Relaxed structures from a DFT study of Ta on Ge's site in Ge (Fd-3m)

They can include metastable forms and reference structures, such as a clean host or a free molecule. Learned potentials proposed many of the starting structures, and made any amorphous part.

A periodic cell (Ge53Ta, charge -1, atomic moments summing to 1.3 μB), relaxed in r2SCAN:
54
Lattice="8.5147 -8.5147 0 8.5147 0 8.5147 0 -8.5147 8.5147" pbc="T T T"
Ge 4.968 -3.547 2.104
Ge 7.764 -6.34 2.179
Ge 2.174 -0.755 2.18
Ge 3.551 -4.961 3.547
Ge 9.231 -10.658 3.565
Ge 6.37 -7.794 3.564
Ge 7.806 -9.221 4.957
Ge 4.958 -6.391 4.964
Ge 10.643 -6.387 4.958
Ge 2.121 -3.557 4.967
Ge 7.817 -3.537 4.964
Ge 4.977 -0.699 4.963
Ge 9.239 -13.473 6.38
Ge 6.388 -10.639 6.383
Ge 12.062 -10.639 6.378
Ge 3.556 -7.788 6.378
Ge 9.225 -7.804 6.39
Ge 6.389 -4.966 6.377
Ge 7.805 -12.066 7.792
Ge 4.962 -9.222 7.791
Ge 10.645 -9.225 7.803
Ge 2.142 -6.373 7.772
Ge 7.804 -6.383 7.801
Ge 13.488 -6.387 7.792
Ge 4.968 -3.547 7.779
Ge 10.645 -3.545 7.793
Ge 7.795 -0.721 7.771
Ge 6.382 -13.477 9.227
Ge 12.074 -13.468 9.185
Ge 14.891 -10.653 9.186
Ge 3.553 -10.648 9.226
Ge 9.222 -10.648 9.228
Ge 6.38 -7.805 9.227
Ge 12.069 -7.801 9.227
Ge 9.227 -4.96 9.228
Ta 9.224 -16.323 9.284
Ge 10.651 -12.071 10.628
Ge 7.805 -9.221 10.64
Ge 13.493 -9.228 10.628
Ge 4.956 -6.378 10.628
Ge 10.642 -6.387 10.642
Ge 7.799 -3.537 10.629
Ge 12.077 -16.325 12.078
Ge 9.221 -13.467 12.077
Ge 14.902 -13.48 12.053
Ge 6.384 -10.646 12.062
Ge 12.065 -10.641 12.053
Ge 9.224 -7.805 12.075
Ge 13.482 -12.061 13.469
Ge 10.651 -9.229 13.48
Ge 7.8 -6.378 13.48
Ge 14.895 -16.333 14.893
Ge 12.063 -13.484 14.898
Ge 9.214 -10.652 14.896

A periodic cell (Ge127Ta, charge -1, atomic moments summing to 1.2 μB), relaxed in r2SCAN:
128
Lattice="11.353 -11.353 0 11.353 0 11.353 0 -11.353 11.353" pbc="T T T"
Ge 7.795 -6.376 2.126
Ge 4.978 -3.559 2.126
Ge 10.61 -9.19 2.164
Ge 2.162 -0.743 2.162
Ge 6.389 -7.805 3.55
Ge 3.546 -4.964 3.549
Ge 12.079 -13.495 3.562
Ge 9.211 -10.627 3.561
Ge 10.644 -12.063 4.957
Ge 7.795 -9.231 4.979
Ge 13.483 -9.225 4.957
Ge 4.965 -6.388 4.965
Ge 10.651 -6.374 4.982
Ge 2.121 -3.561 4.98
Ge 7.808 -3.548 4.965
Ge 4.979 -0.704 4.98
Ge 12.06 -16.322 6.39
Ge 9.227 -13.476 6.381
Ge 14.9 -13.482 6.383
Ge 6.384 -10.642 6.389
Ge 12.062 -10.643 6.377
Ge 3.548 -7.803 6.388
Ge 9.225 -7.806 6.383
Ge 6.385 -4.967 6.383
Ge 10.637 -14.903 7.806
Ge 7.802 -12.068 7.806
Ge 13.48 -12.062 7.802
Ge 4.975 -9.228 7.798
Ge 10.646 -9.227 7.803
Ge 16.325 -9.218 7.805
Ge 2.123 -6.378 7.797
Ge 7.806 -6.389 7.803
Ge 13.489 -6.383 7.804
Ge 10.649 -3.558 7.796
Ge 4.966 -3.547 7.803
Ge 7.796 -0.705 7.795
Ge 12.078 -19.147 9.211
Ge 9.228 -16.327 9.23
Ge 14.902 -16.323 9.222
Ge 6.378 -13.478 9.23
Ge 12.062 -13.484 9.223
Ge 17.742 -13.484 9.221
Ge 3.559 -10.629 9.211
Ge 9.22 -10.643 9.222
Ge 14.904 -10.643 9.221
Ge 6.384 -7.803 9.222
Ge 12.063 -7.801 9.221
Ge 9.222 -4.965 9.22
Ge 10.646 -17.751 10.644
Ge 7.802 -14.905 10.64
Ge 13.48 -14.907 10.644
Ge 4.956 -12.062 10.645
Ge 10.642 -12.064 10.643
Ge 16.326 -12.061 10.642
Ge 2.16 -9.195 10.614
Ge 7.8 -9.227 10.644
Ge 13.484 -9.223 10.642
Ge 19.17 -9.226 10.645
Ge 4.975 -6.379 10.649
Ge 10.646 -6.381 10.643
Ge 16.324 -6.383 10.639
Ge 7.799 -3.557 10.648
Ge 13.482 -3.537 10.644
Ge 10.614 -0.741 10.613
Ge 14.912 -19.146 12.049
Ge 20.565 -13.493 12.049
Ta 12.063 -21.996 12.061
Ge 9.21 -19.143 12.079
Ge 6.386 -16.32 12.065
Ge 12.061 -16.328 12.063
Ge 17.738 -16.319 12.057
Ge 3.562 -13.496 12.079
Ge 9.22 -13.484 12.061
Ge 14.903 -13.483 12.057
Ge 6.378 -10.644 12.063
Ge 12.061 -10.641 12.063
Ge 17.746 -10.642 12.062
Ge 9.221 -7.801 12.058
Ge 14.904 -7.801 12.061
Ge 12.063 -4.957 12.062
Ge 13.481 -17.749 13.482
Ge 10.644 -14.903 13.48
Ge 16.323 -14.901 13.48
Ge 7.802 -12.063 13.481
Ge 13.486 -12.064 13.482
Ge 19.167 -12.062 13.482
Ge 4.958 -9.226 13.482
Ge 10.64 -9.221 13.484
Ge 16.324 -9.224 13.481
Ge 7.804 -6.383 13.482
Ge 13.482 -6.383 13.48
Ge 10.645 -3.538 13.482
Ge 14.915 -22.014 14.914
Ge 17.735 -19.162 14.892
Ge 12.047 -19.143 14.916
Ge 9.226 -16.323 14.902
Ge 14.898 -16.323 14.891
Ge 20.581 -16.315 14.894
Ge 6.384 -13.482 14.903
Ge 12.062 -13.483 14.901
Ge 17.743 -13.477 14.893
Ge 9.221 -10.644 14.902
Ge 14.903 -10.64 14.902
Ge 12.063 -7.801 14.902
Ge 16.32 -17.74 16.315
Ge 13.489 -14.901 16.319
Ge 19.16 -14.899 16.317
Ge 10.645 -12.063 16.323
Ge 16.324 -12.064 16.319
Ge 7.804 -9.22 16.32
Ge 13.481 -9.224 16.323
Ge 10.639 -6.384 16.321
Ge 17.741 -21.995 17.74
Ge 14.899 -19.162 17.732
Ge 20.583 -19.163 17.742
Ge 12.067 -16.316 17.74
Ge 17.739 -16.32 17.735
Ge 9.224 -13.483 17.741
Ge 14.898 -13.473 17.741
Ge 12.061 -10.643 17.744
Ge 19.161 -17.74 19.156
Ge 16.32 -14.899 19.156
Ge 13.481 -12.061 19.166
Ge 10.645 -9.226 19.168
Ge 20.565 -22.013 20.564
Ge 17.748 -19.16 20.582
Ge 14.899 -16.311 20.581
Ge 12.048 -13.493 20.562

A periodic cell (Ge53Ta, net moment 1 μB), relaxed in HSE06:
54
Lattice="8.5147 -8.5147 0 8.5147 0 8.5147 0 -8.5147 8.5147" pbc="T T T"
Ta 7.982 -9.042 2.038
Ge 7.922 -6.444 2.018
Ge 2.071 -0.583 2.008
Ge 5.008 -3.504 2.123
Ge 3.568 -4.941 3.503
Ge 9.312 -10.732 3.577
Ge 6.294 -7.71 3.589
Ge 10.653 -6.378 4.932
Ge 7.789 -9.233 4.975
Ge 7.844 -3.468 4.998
Ge 5.046 -0.669 4.998
Ge 4.903 -6.29 5.068
Ge 2.216 -3.604 5.063
Ge 9.234 -13.542 6.398
Ge 6.355 -10.677 6.362
Ge 12.125 -10.604 6.409
Ge 3.487 -7.797 6.392
Ge 9.242 -7.788 6.369
Ge 6.424 -4.901 6.413
Ge 7.823 -12.067 7.762
Ge 4.963 -9.207 7.758
Ge 10.652 -9.216 7.795
Ge 7.812 -6.378 7.793
Ge 13.527 -6.361 7.769
Ge 10.67 -3.506 7.768
Ge 1.821 -6.699 7.888
Ge 4.905 -3.603 7.86
Ge 15.023 -10.524 8.966
Ge 11.907 -13.637 9.12
Ge 6.419 -13.48 9.23
Ge 3.547 -10.609 9.228
Ge 9.227 -10.648 9.204
Ge 6.38 -7.803 9.202
Ge 12.096 -7.773 9.19
Ge 9.258 -4.938 9.187
Ge 10.627 -12.117 10.58
Ge 7.82 -9.208 10.606
Ge 13.489 -9.213 10.613
Ge 4.915 -6.401 10.581
Ge 10.657 -6.374 10.613
Ge 7.812 -3.542 10.599
Ge 14.864 -13.477 11.985
Ge 12.065 -10.684 11.987
Ge 9.237 -7.791 12.038
Ge 12.071 -16.347 12.068
Ge 9.197 -13.475 12.071
Ge 6.422 -10.606 12.074
Ge 13.467 -12.079 13.424
Ge 10.687 -9.23 13.403
Ge 7.801 -6.34 13.404
Ge 15.031 -16.284 14.95
Ge 12.066 -13.481 14.89
Ge 9.261 -10.517 14.953
Ge 8.316 -8.717 16.427

A periodic cell (Ge53Ta, charge -1, net moment 2 μB), relaxed in HSE06:
54
Lattice="8.5147 -8.5147 0 8.5147 0 8.5147 0 -8.5147 8.5147" pbc="T T T"
Ge 4.968 -3.547 2.104
Ge 7.764 -6.34 2.179
Ge 2.174 -0.755 2.18
Ge 3.551 -4.961 3.547
Ge 9.231 -10.658 3.565
Ge 6.37 -7.794 3.564
Ge 7.806 -9.221 4.957
Ge 4.958 -6.391 4.964
Ge 10.643 -6.387 4.958
Ge 2.121 -3.557 4.967
Ge 7.817 -3.537 4.964
Ge 4.977 -0.699 4.963
Ge 9.239 -13.473 6.38
Ge 6.388 -10.639 6.383
Ge 12.062 -10.639 6.378
Ge 3.556 -7.788 6.378
Ge 9.225 -7.804 6.39
Ge 6.389 -4.966 6.377
Ge 7.805 -12.066 7.792
Ge 4.962 -9.222 7.791
Ge 10.645 -9.225 7.803
Ge 2.142 -6.373 7.772
Ge 7.804 -6.383 7.801
Ge 13.488 -6.387 7.792
Ge 4.968 -3.547 7.779
Ge 10.645 -3.545 7.793
Ge 7.795 -0.721 7.771
Ge 6.382 -13.477 9.227
Ge 12.074 -13.468 9.185
Ge 14.891 -10.653 9.186
Ge 3.553 -10.648 9.226
Ge 9.222 -10.648 9.228
Ge 6.38 -7.805 9.227
Ge 12.069 -7.801 9.227
Ge 9.227 -4.96 9.228
Ta 9.224 -16.323 9.284
Ge 10.651 -12.071 10.628
Ge 7.805 -9.221 10.64
Ge 13.493 -9.228 10.628
Ge 4.956 -6.378 10.628
Ge 10.642 -6.387 10.642
Ge 7.799 -3.537 10.629
Ge 12.077 -16.325 12.078
Ge 9.221 -13.467 12.077
Ge 14.902 -13.48 12.053
Ge 6.384 -10.646 12.062
Ge 12.065 -10.641 12.053
Ge 9.224 -7.805 12.075
Ge 13.482 -12.061 13.469
Ge 10.651 -9.229 13.48
Ge 7.8 -6.378 13.48
Ge 14.895 -16.333 14.893
Ge 12.063 -13.484 14.898
Ge 9.214 -10.652 14.896

A periodic cell (Ge53Ta, charge -2, net moment 1 μB), relaxed in HSE06:
54
Lattice="8.5147 -8.5147 0 8.5147 0 8.5147 0 -8.5147 8.5147" pbc="T T T"
Ge 8.186 -6.475 1.755
Ge 2 -0.662 2.046
Ta 7.932 -9.125 2.054
Ge 5.016 -3.561 2.113
Ge 6.397 -7.567 3.44
Ge 3.622 -5.007 3.552
Ge 9.377 -10.803 3.67
Ge 7.865 -9.269 4.902
Ge 10.644 -6.379 4.907
Ge 7.847 -3.517 4.965
Ge 5.019 -0.674 4.977
Ge 4.954 -6.408 5.069
Ge 2.264 -3.683 5.117
Ge 6.362 -10.599 6.334
Ge 9.201 -13.549 6.448
Ge 12.137 -10.615 6.432
Ge 9.228 -7.79 6.353
Ge 6.412 -4.918 6.404
Ge 3.421 -7.76 6.486
Ge 7.782 -12.026 7.748
Ge 13.521 -6.339 7.742
Ge 4.925 -9.214 7.778
Ge 10.648 -9.202 7.79
Ge 7.813 -6.374 7.801
Ge 10.659 -3.517 7.763
Ge 4.96 -3.572 7.883
Ge 1.666 -6.694 8.034
Ge 14.96 -10.435 9.005
Ge 11.912 -13.594 9.104
Ge 6.463 -13.515 9.224
Ge 9.227 -10.643 9.21
Ge 6.364 -7.8 9.211
Ge 12.071 -7.728 9.174
Ge 9.24 -4.917 9.217
Ge 3.533 -10.647 9.263
Ge 10.665 -12.077 10.608
Ge 7.815 -9.203 10.621
Ge 13.457 -9.125 10.591
Ge 4.9 -6.379 10.589
Ge 10.647 -6.353 10.626
Ge 7.861 -3.491 10.645
Ge 12.039 -16.374 12.035
Ge 9.194 -13.497 12.01
Ge 14.876 -13.45 11.976
Ge 12.078 -10.609 11.99
Ge 6.408 -10.631 12.069
Ge 9.232 -7.783 12.066
Ge 13.476 -12.034 13.413
Ge 7.773 -6.337 13.427
Ge 10.681 -9.221 13.451
Ge 14.998 -16.316 14.948
Ge 12.062 -13.464 14.855
Ge 9.228 -10.557 14.933
Ge 8.291 -8.766 16.399

A periodic cell (Ge53Ta, charge +1), relaxed in DD-RSH-CAM:
54
Lattice="8.5147 -8.5147 0 8.5147 0 8.5147 0 -8.5147 8.5147" pbc="T T T"
Ta 7.969 -9.055 1.998
Ge 7.933 -6.436 2.002
Ge 2.075 -0.578 1.998
Ge 5.017 -3.496 2.118
Ge 3.57 -4.942 3.474
Ge 9.308 -10.709 3.564
Ge 6.319 -7.715 3.57
Ge 10.656 -6.375 4.946
Ge 7.788 -9.239 4.986
Ge 4.899 -6.287 5.049
Ge 2.225 -3.611 5.047
Ge 7.851 -3.451 4.999
Ge 5.063 -0.664 4.999
Ge 9.248 -13.534 6.398
Ge 6.347 -10.681 6.37
Ge 12.116 -10.587 6.388
Ge 3.493 -7.779 6.395
Ge 9.242 -7.788 6.371
Ge 6.444 -4.914 6.388
Ge 7.836 -12.059 7.758
Ge 4.967 -9.192 7.756
Ge 10.65 -9.214 7.798
Ge 7.814 -6.38 7.797
Ge 13.534 -6.364 7.783
Ge 4.878 -3.636 7.803
Ge 10.666 -3.499 7.784
Ge 1.851 -6.666 7.901
Ge 14.975 -10.571 8.972
Ge 11.911 -13.633 9.153
Ge 6.432 -13.471 9.22
Ge 3.556 -10.596 9.219
Ge 9.229 -10.643 9.205
Ge 6.383 -7.8 9.204
Ge 12.1 -7.782 9.193
Ge 9.248 -4.934 9.192
Ge 10.617 -12.111 10.589
Ge 7.822 -9.206 10.603
Ge 13.479 -9.249 10.616
Ge 4.917 -6.411 10.59
Ge 10.651 -6.38 10.606
Ge 7.779 -3.549 10.609
Ge 14.851 -13.486 12.009
Ge 12.055 -10.693 12.011
Ge 9.236 -7.791 12.034
Ge 12.065 -16.35 12.081
Ge 9.197 -13.479 12.082
Ge 6.428 -10.601 12.069
Ge 13.455 -12.089 13.448
Ge 10.691 -9.21 13.406
Ge 7.818 -6.335 13.407
Ge 12.059 -13.487 14.916
Ge 15.042 -16.273 14.951
Ge 9.275 -10.504 14.954
Ge 8.278 -8.755 16.441

A periodic cell (Ge53Ta, net moment 1 μB), relaxed in DD-RSH-CAM:
54
Lattice="8.5147 -8.5147 0 8.5147 0 8.5147 0 -8.5147 8.5147" pbc="T T T"
Ta 7.972 -9.053 2.042
Ge 7.94 -6.452 2.003
Ge 2.064 -0.57 1.998
Ge 5.009 -3.503 2.12
Ge 3.568 -4.941 3.501
Ge 9.322 -10.733 3.573
Ge 6.295 -7.698 3.583
Ge 10.653 -6.378 4.93
Ge 7.79 -9.232 4.967
Ge 7.847 -3.464 5.001
Ge 5.051 -0.665 5.001
Ge 4.901 -6.287 5.074
Ge 2.22 -3.606 5.069
Ge 9.238 -13.549 6.404
Ge 6.357 -10.675 6.358
Ge 12.129 -10.601 6.412
Ge 3.478 -7.791 6.399
Ge 9.241 -7.79 6.365
Ge 6.426 -4.896 6.415
Ge 7.823 -12.069 7.76
Ge 4.961 -9.207 7.755
Ge 10.651 -9.214 7.796
Ge 7.813 -6.379 7.793
Ge 13.529 -6.363 7.769
Ge 10.668 -3.504 7.768
Ge 1.808 -6.709 7.908
Ge 4.902 -3.606 7.868
Ge 15.027 -10.521 8.948
Ge 11.9 -13.645 9.116
Ge 6.424 -13.483 9.232
Ge 3.544 -10.604 9.23
Ge 9.227 -10.649 9.203
Ge 6.378 -7.803 9.201
Ge 12.099 -7.775 9.191
Ge 9.256 -4.936 9.187
Ge 10.627 -12.121 10.58
Ge 7.821 -9.208 10.604
Ge 13.496 -9.217 10.609
Ge 4.911 -6.401 10.581
Ge 10.656 -6.375 10.612
Ge 7.808 -3.535 10.594
Ge 14.864 -13.476 11.981
Ge 12.066 -10.684 11.983
Ge 9.237 -7.792 12.041
Ge 12.07 -16.352 12.068
Ge 9.192 -13.477 12.07
Ge 6.423 -10.605 12.074
Ge 13.465 -12.081 13.424
Ge 10.687 -9.233 13.405
Ge 7.799 -6.339 13.405
Ge 12.065 -13.483 14.892
Ge 15.038 -16.29 14.958
Ge 9.254 -10.51 14.96
Ge 8.323 -8.71 16.44

A periodic cell (Ge53Ta, charge -1, net moment 2 μB), relaxed in DD-RSH-CAM:
54
Lattice="8.5147 -8.5147 0 8.5147 0 8.5147 0 -8.5147 8.5147" pbc="T T T"
Ge 4.968 -3.547 2.092
Ge 7.764 -6.34 2.175
Ge 2.174 -0.754 2.176
Ge 3.555 -4.958 3.549
Ge 9.229 -10.653 3.564
Ge 6.375 -7.796 3.563
Ge 7.806 -9.221 4.959
Ge 4.955 -6.399 4.965
Ge 10.644 -6.387 4.962
Ge 2.113 -3.559 4.967
Ge 7.824 -3.534 4.965
Ge 4.98 -0.691 4.964
Ge 9.239 -13.481 6.389
Ge 6.387 -10.64 6.384
Ge 12.062 -10.639 6.373
Ge 3.547 -7.785 6.387
Ge 9.224 -7.804 6.391
Ge 6.39 -4.967 6.373
Ge 7.809 -12.064 7.79
Ge 4.963 -9.218 7.788
Ge 10.646 -9.226 7.801
Ge 2.129 -6.384 7.784
Ge 7.802 -6.383 7.801
Ge 13.484 -6.39 7.791
Ge 4.968 -3.546 7.779
Ge 10.641 -3.548 7.792
Ge 7.804 -0.713 7.778
Ge 6.385 -13.482 9.218
Ge 12.068 -13.474 9.176
Ge 3.549 -10.644 9.217
Ge 9.225 -10.649 9.23
Ge 14.896 -10.648 9.178
Ge 6.379 -7.804 9.23
Ge 12.068 -7.805 9.23
Ge 9.224 -4.961 9.231
Ta 9.221 -16.325 9.297
Ge 10.654 -12.076 10.626
Ge 7.806 -9.223 10.641
Ge 13.5 -9.23 10.626
Ge 4.951 -6.375 10.625
Ge 10.644 -6.386 10.642
Ge 7.798 -3.531 10.626
Ge 12.062 -10.638 12.05
Ge 12.074 -16.322 12.076
Ge 9.225 -13.472 12.077
Ge 14.904 -13.482 12.05
Ge 6.38 -10.649 12.063
Ge 9.225 -7.804 12.076
Ge 13.483 -12.061 13.463
Ge 10.653 -9.227 13.481
Ge 7.8 -6.378 13.481
Ge 14.901 -16.331 14.902
Ge 12.065 -13.481 14.899
Ge 9.217 -10.644 14.903

A periodic cell (Ge53Ta, charge -2, net moment 1 μB), relaxed in DD-RSH-CAM:
54
Lattice="8.5147 -8.5147 0 8.5147 0 8.5147 0 -8.5147 8.5147" pbc="T T T"
Ge 8.198 -6.487 1.751
Ge 1.997 -0.646 2.032
Ta 7.927 -9.127 2.058
Ge 5.019 -3.563 2.11
Ge 6.402 -7.551 3.442
Ge 3.625 -5.011 3.55
Ge 9.385 -10.798 3.664
Ge 7.861 -9.265 4.896
Ge 10.643 -6.378 4.906
Ge 7.848 -3.516 4.965
Ge 5.022 -0.671 4.979
Ge 4.953 -6.411 5.079
Ge 2.267 -3.685 5.119
Ge 6.361 -10.595 6.331
Ge 12.139 -10.613 6.435
Ge 9.225 -7.791 6.35
Ge 6.412 -4.915 6.407
Ge 9.204 -13.554 6.453
Ge 3.413 -7.755 6.494
Ge 7.78 -12.026 7.747
Ge 13.524 -6.341 7.741
Ge 4.923 -9.212 7.777
Ge 10.646 -9.201 7.79
Ge 7.814 -6.375 7.801
Ge 10.657 -3.517 7.761
Ge 4.956 -3.577 7.888
Ge 1.659 -6.704 8.045
Ge 14.96 -10.434 8.989
Ge 11.903 -13.603 9.097
Ge 6.47 -13.522 9.229
Ge 9.228 -10.646 9.211
Ge 6.363 -7.801 9.212
Ge 12.073 -7.729 9.175
Ge 9.236 -4.913 9.217
Ge 3.531 -10.646 9.264
Ge 10.666 -12.082 10.608
Ge 7.818 -9.202 10.621
Ge 13.468 -9.122 10.591
Ge 4.896 -6.378 10.586
Ge 10.645 -6.352 10.624
Ge 7.854 -3.482 10.639
Ge 12.039 -16.375 12.035
Ge 9.188 -13.501 12.008
Ge 14.875 -13.449 11.971
Ge 12.081 -10.607 11.986
Ge 6.408 -10.63 12.068
Ge 9.233 -7.782 12.07
Ge 13.475 -12.033 13.411
Ge 7.77 -6.336 13.428
Ge 10.682 -9.222 13.453
Ge 12.063 -13.466 14.855
Ge 9.221 -10.554 14.937
Ge 15.006 -16.323 14.956
Ge 8.298 -8.765 16.411

A periodic cell (Ge53Ta, charge +1), relaxed in HSE06:
54
Lattice="8.5147 -8.5147 0 8.5147 0 8.5147 0 -8.5147 8.5147" pbc="T T T"
Ta 7.98 -9.044 1.989
Ge 7.914 -6.432 2.018
Ge 2.079 -0.597 2.014
Ge 5.014 -3.498 2.122
Ge 3.57 -4.941 3.479
Ge 9.292 -10.708 3.569
Ge 6.319 -7.731 3.574
Ge 7.788 -9.238 4.995
Ge 10.656 -6.375 4.95
Ge 4.903 -6.289 5.042
Ge 2.221 -3.606 5.041
Ge 7.85 -3.456 4.996
Ge 5.058 -0.666 4.996
Ge 9.24 -13.521 6.389
Ge 6.347 -10.681 6.373
Ge 12.112 -10.588 6.386
Ge 3.506 -7.786 6.385
Ge 9.244 -7.786 6.376
Ge 6.442 -4.917 6.385
Ge 7.833 -12.058 7.763
Ge 4.968 -9.195 7.761
Ge 10.65 -9.217 7.797
Ge 7.811 -6.379 7.797
Ge 13.531 -6.364 7.783
Ge 4.883 -3.631 7.795
Ge 10.667 -3.504 7.783
Ge 1.871 -6.646 7.87
Ge 14.973 -10.576 8.995
Ge 11.921 -13.622 9.156
Ge 6.425 -13.47 9.219
Ge 3.556 -10.603 9.218
Ge 9.228 -10.642 9.206
Ge 6.385 -7.801 9.206
Ge 12.095 -7.78 9.192
Ge 9.251 -4.939 9.191
Ge 10.62 -12.106 10.589
Ge 7.821 -9.208 10.606
Ge 13.47 -9.244 10.62
Ge 4.921 -6.409 10.59
Ge 10.652 -6.378 10.609
Ge 7.785 -3.559 10.615
Ge 14.853 -13.49 12.014
Ge 12.054 -10.691 12.016
Ge 9.236 -7.79 12.031
Ge 12.066 -16.343 12.08
Ge 9.204 -13.478 12.08
Ge 6.426 -10.603 12.071
Ge 13.459 -12.085 13.446
Ge 10.69 -9.207 13.405
Ge 7.821 -6.337 13.406
Ge 15.035 -16.267 14.944
Ge 12.063 -13.484 14.912
Ge 9.282 -10.511 14.947
Ge 8.269 -8.764 16.431

A periodic cell (Ge53Ta, atomic moments summing to 0.6 μB), relaxed in HSE06:
54
Lattice="8.5147 -8.5147 0 8.5147 0 8.5147 0 -8.5147 8.5147" pbc="T T T"
Ta 7.984 -9.041 2.037
Ge 7.92 -6.447 2.019
Ge 2.069 -0.586 2.01
Ge 5.007 -3.505 2.123
Ge 3.569 -4.941 3.504
Ge 9.31 -10.732 3.577
Ge 6.295 -7.713 3.591
Ge 10.653 -6.379 4.933
Ge 7.79 -9.235 4.976
Ge 7.846 -3.468 4.998
Ge 5.047 -0.666 4.999
Ge 4.905 -6.289 5.069
Ge 2.217 -3.603 5.063
Ge 9.233 -13.541 6.396
Ge 6.354 -10.678 6.36
Ge 12.127 -10.603 6.408
Ge 3.49 -7.798 6.391
Ge 9.242 -7.788 6.369
Ge 6.425 -4.899 6.413
Ge 7.822 -12.067 7.762
Ge 4.963 -9.208 7.759
Ge 10.652 -9.217 7.795
Ge 7.811 -6.378 7.793
Ge 13.526 -6.362 7.77
Ge 10.668 -3.505 7.768
Ge 1.824 -6.698 7.883
Ge 4.906 -3.602 7.862
Ge 15.025 -10.522 8.97
Ge 11.908 -13.637 9.119
Ge 6.419 -13.481 9.23
Ge 3.546 -10.609 9.228
Ge 9.225 -10.647 9.204
Ge 6.381 -7.805 9.203
Ge 12.094 -7.773 9.191
Ge 9.259 -4.939 9.186
Ge 10.627 -12.117 10.579
Ge 7.819 -9.209 10.608
Ge 13.487 -9.212 10.614
Ge 4.915 -6.4 10.58
Ge 10.656 -6.373 10.615
Ge 7.813 -3.543 10.599
Ge 14.864 -13.477 11.984
Ge 12.064 -10.684 11.986
Ge 9.237 -7.792 12.039
Ge 12.07 -16.346 12.067
Ge 9.198 -13.477 12.069
Ge 6.421 -10.607 12.075
Ge 13.465 -12.08 13.422
Ge 10.687 -9.23 13.403
Ge 7.801 -6.339 13.404
Ge 12.065 -13.481 14.891
Ge 15.032 -16.282 14.95
Ge 9.26 -10.515 14.952
Ge 8.317 -8.715 16.428

A periodic cell (Ge53Ta, charge -1, atomic moments summing to 1.3 μB), relaxed in HSE06:
54
Lattice="8.5147 -8.5147 0 8.5147 0 8.5147 0 -8.5147 8.5147" pbc="T T T"
Ge 4.968 -3.547 2.095
Ge 7.768 -6.346 2.17
Ge 2.168 -0.749 2.171
Ge 3.553 -4.959 3.549
Ge 9.232 -10.653 3.564
Ge 6.375 -7.794 3.562
Ge 7.806 -9.221 4.958
Ge 4.956 -6.4 4.964
Ge 10.645 -6.387 4.959
Ge 2.113 -3.559 4.968
Ge 7.823 -3.535 4.966
Ge 4.979 -0.692 4.964
Ge 9.24 -13.48 6.389
Ge 6.388 -10.639 6.385
Ge 12.063 -10.641 6.374
Ge 3.549 -7.784 6.387
Ge 9.226 -7.803 6.389
Ge 6.387 -4.966 6.373
Ge 7.808 -12.064 7.791
Ge 4.963 -9.219 7.791
Ge 10.647 -9.226 7.799
Ge 2.135 -6.379 7.783
Ge 7.803 -6.382 7.798
Ge 13.484 -6.389 7.793
Ge 4.967 -3.547 7.783
Ge 10.643 -3.546 7.792
Ge 7.8 -0.716 7.778
Ge 6.385 -13.48 9.223
Ge 12.07 -13.472 9.182
Ge 3.549 -10.644 9.223
Ge 9.225 -10.648 9.229
Ge 14.895 -10.65 9.182
Ge 6.379 -7.802 9.228
Ge 12.069 -7.805 9.23
Ge 9.225 -4.96 9.229
Ta 9.221 -16.324 9.283
Ge 10.652 -12.075 10.629
Ge 7.805 -9.222 10.639
Ge 13.498 -9.23 10.628
Ge 4.952 -6.377 10.628
Ge 10.643 -6.386 10.64
Ge 7.799 -3.532 10.629
Ge 12.073 -16.327 12.075
Ge 9.22 -13.473 12.077
Ge 14.904 -13.482 12.051
Ge 6.381 -10.649 12.064
Ge 12.062 -10.639 12.051
Ge 9.225 -7.805 12.074
Ge 13.483 -12.061 13.465
Ge 10.652 -9.227 13.481
Ge 7.801 -6.379 13.481
Ge 14.9 -16.332 14.902
Ge 12.065 -13.482 14.898
Ge 9.215 -10.644 14.901

A periodic cell (Ge53Ta, charge -3), relaxed in HSE06:
54
Lattice="8.5147 -8.5147 0 8.5147 0 8.5147 0 -8.5147 8.5147" pbc="T T T"
Ta 7.883 -9.121 2.099
Ge 4.994 -3.551 2.11
Ge 1.963 -0.682 2.064
Ge 6.468 -7.413 3.329
Ge 3.652 -5.038 3.557
Ge 9.425 -10.847 3.733
Ge 7.839 -9.361 4.837
Ge 10.604 -6.399 4.908
Ge 5.015 -6.427 5.034
Ge 7.854 -3.52 4.957
Ge 5.006 -0.67 4.981
Ge 2.313 -3.722 5.132
Ge 6.37 -10.622 6.345
Ge 9.167 -7.841 6.317
Ge 12.144 -10.622 6.45
Ge 6.411 -4.907 6.408
Ge 9.211 -13.556 6.468
Ge 3.461 -7.741 6.476
Ge 13.503 -6.338 7.736
Ge 7.777 -12.036 7.765
Ge 4.931 -9.226 7.773
Ge 10.624 -9.204 7.773
Ge 7.81 -6.376 7.795
Ge 10.639 -3.524 7.762
Ge 4.985 -3.545 7.906
Ge 1.672 -6.703 8.048
Ge 14.958 -10.381 9.01
Ge 11.927 -13.586 9.107
Ge 6.44 -13.514 9.229
Ge 9.229 -10.647 9.22
Ge 6.363 -7.805 9.213
Ge 12.047 -7.732 9.162
Ge 9.209 -4.9 9.236
Ge 3.507 -10.64 9.259
Ge 8.269 -14.975 10.115
Ge 10.677 -12.074 10.623
Ge 7.816 -9.206 10.632
Ge 13.461 -9.067 10.605
Ge 4.902 -6.382 10.601
Ge 10.639 -6.343 10.624
Ge 7.87 -3.456 10.703
Ge 12.018 -16.379 12.033
Ge 9.171 -13.518 11.983
Ge 14.883 -13.453 11.992
Ge 12.095 -10.591 11.995
Ge 6.396 -10.632 12.074
Ge 9.239 -7.782 12.075
Ge 13.469 -12.041 13.424
Ge 7.775 -6.343 13.445
Ge 10.696 -9.218 13.464
Ge 12.034 -13.474 14.845
Ge 9.216 -10.549 14.932
Ge 14.99 -16.325 14.957
Ge 8.294 -8.751 16.414
